Relaxed structures: Zn2HfO4

In Zn2HfO4, one Hf atom in 4 was replaced by Sc or Y. All runs used one cell of 28 atoms, in which the atoms and the lattice relaxed.

Sc substituting for Hf in Zn2HfO4 (Fd-3m), 1 in 4, relaxed in PBE (Quantum ESPRESSO):
{"group": "P-4m2", "cell": {"a": 6.132, "c": 8.906}, "sites": [["Hf", "1c", 0.5, 0.5, 0.5], ["Hf", "2g", 0, 0.5, 0.2493], ["O", "4j", 0, 0.2409, 0.3811], ["O", "4j", 0, 0.265, 0.8678], ["O", "4k", 0.2387, 0.5, 0.6294], ["O", "4k", 0.2656, 0.5, 0.1212], ["Sc", "1a", 0, 0, 0], ["Zn", "4j", 0, 0.2494, 0.6283], ["Zn", "4k", 0.2455, 0.5, 0.875]]}

Y substituting for Hf in Zn2HfO4 (Fd-3m), 1 in 4, spin-polarized, relaxed in PBE (Quantum ESPRESSO):
{"group": "P-4m2", "cell": {"a": 6.2, "c": 8.909}, "sites": [["Hf", "1c", 0.5, 0.5, 0.5], ["Hf", "2g", 0, 0.5, 0.2521], ["O", "4j", 0, 0.2405, 0.3814], ["O", "4j", 0, 0.2767, 0.8572], ["O", "4k", 0.2398, 0.5, 0.6266], ["O", "4k", 0.2617, 0.5, 0.1216], ["Y", "1a", 0, 0, 0], ["Zn", "4j", 0, 0.2524, 0.6246], ["Zn", "4k", 0.2479, 0.5, 0.8708]]}
